Triclinic Sc7Ga5Ge6O30 from first principles

This crystal was derived from Sc2GeO5 (C2/c) by replacing 41.7% of the Sc by Ga in an ordered pattern.

How was it computed?
The geometry is from r2SCAN (our DFT code, 500 eV cutoff). Single-point runs followed with the hybrid HSE06 (VASP).

Computing times, on virtual CPUs of a shared Intel Xeon server
Method | k-points | One run
r2SCAN (our DFT code) | 3×3×2 | 4 min on 2 CPUs
OFR2 (VASP) | 3×3×2 | not given
r2SCAN+rVV10 (our DFT code) | 3×3×2 | 2.4 min on 16 CPUs
r2SCANh (VASP) | 2×2×1 | not given
HSE06 (VASP) | 2×2×1 | not given
One run is the wall time to compute the 48-atom cell from scratch, at fixed geometry with those k-points, plus any analysis of its bands, orbitals and charges, which differs between methods.

Where are the atoms?
The crystal is triclinic (P1). Its primitive cell in POSCAR format:
Sc7Ga5Ge6O30
1.0
5.3721 -5.1296 0.0197
5.3616 5.1186 0.0274
-0.5941 0.0084 10.4739
O Sc Ga Ge
30 7 5 6
Direct
0.4772 0.1298 0.6033
0.8792 0.5158 0.8984
0.5133 0.8683 0.4003
0.1337 0.487 0.0986
0.7796 0.8708 0.6139
0.1219 0.2265 0.877
0.2064 0.1361 0.385
0.8648 0.7885 0.1181
0.8036 0.895 0.8936
0.0966 0.2021 0.61
0.2009 0.1135 0.108
0.8921 0.798 0.3867
0.5373 0.1314 0.928
0.8704 0.4619 0.5737
0.4739 0.8613 0.073
0.1419 0.5263 0.4271
0.3993 0.8699 0.7755
0.1254 0.5826 0.7246
0.8355 0.2195 0.0515
0.7777 0.1648 0.4486
0.1699 0.7722 0.9622
0.2271 0.8332 0.5401
0.2731 0.729 0.2498
0.7469 0.2643 0.7502
0.5582 0.4732 0.116
0.5291 0.4457 0.3851
0.4354 0.5372 0.8906
0.4606 0.5659 0.6115
0.8747 0.4009 0.286
0.5981 0.1263 0.2152
0.3033 0.0072 0.9353
0.9953 0.6943 0.5631
0.628 0.3515 0.5687
0.6521 0.3721 0.9319
0.6405 0.0084 0.7552
0.3596 0.9912 0.2434
0.0138 0.6359 0.2561
0.6946 0.9924 0.0606
0.0046 0.3074 0.4417
0.3681 0.6486 0.4285
0.355 0.6332 0.0724
0.9905 0.3577 0.7429
0.351 0.6411 0.7512
0.6453 0.3558 0.2507
0.2683 0.063 0.5417
0.9426 0.725 0.9629
0.7252 0.9384 0.4548
0.0585 0.2796 0.0375

What does the calculation predict?
Property | Method and value
Band gap (eV) | r2SCAN gives 4.02, HSE06 gives 5.18
Formation energy (eV/atom) | r2SCAN gives −2.608
Volume per atom (Å³) | r2SCAN gives 12.00
Bulk modulus (GPa) | r2SCAN gives 161

In r2SCAN the gap is nearly direct; the valence edge is mainly O p.

What is known of its stability?
At 0 K, PBEsol in our DFT code finds no imaginary vibration at the zone centre. Its r2SCAN energy of mixing from Sc2GeO5 and Ga2GeO5 in the C2/c structure is +25 meV/atom.